Relaxed structures: Ba2ZrTiO6

The crystal structure of Ba2ZrTiO6 at 6 GPa was changed from Pmm2 to R3m or P4mm. The composition was held, and the atoms and the lattice relaxed at 6 GPa within each structure's symmetry.

Ba2ZrTiO6 (Fm-3m), at 6 GPa, relaxed in PBEsol (Quantum ESPRESSO):
{"group": "Fm-3m", "cell": {"a": 8.067}, "sites": [["Ba", "8c", 0.25, 0.25, 0.25], ["O", "24e", 0, 0, 0.2427], ["Ti", "4a", 0, 0, 0], ["Zr", "4b", 0, 0, 0.5]]}

Ba2ZrTiO6 (P4mm), at 6 GPa, relaxed in PBEsol (Quantum ESPRESSO):
{"group": "P4mm", "cell": {"a": 5.681, "c": 4.107}, "sites": [["Ba", "2c", 0, 0.5, 0.0752], ["O", "1a", 0, 0, 0.1042], ["O", "1b", 0.5, 0.5, 0.0861], ["O", "4d", 0.2418, 0.2418, 0.592], ["Ti", "1a", 0, 0, 0.5474], ["Zr", "1b", 0.5, 0.5, 0.5829]]}
